Relaxed structures: GaAl2As2Sb

In GaAl2As2Sb, every Ga atom was replaced by B or In. Each began in the structure of GaAl2As2Sb, and the atoms and the lattice relaxed within its symmetry.

InAl2As2Sb (P3m1), held on the lattice of GaAl2As2Sb, relaxed in PBEsol (VASP):
{"group": "P3m1", "cell": {"a": 4.13, "c": 10.123}, "sites": [["Al", "1b", "1/3", "2/3", 0.9799], ["Al", "1c", "2/3", "1/3", 0.6734], ["As", "1b", "1/3", "2/3", 0.741], ["As", "1c", "2/3", "1/3", 0.4362], ["In", "1a", 0, 0, 0.3448], ["Sb", "1a", 0, 0, 0.0746]]}
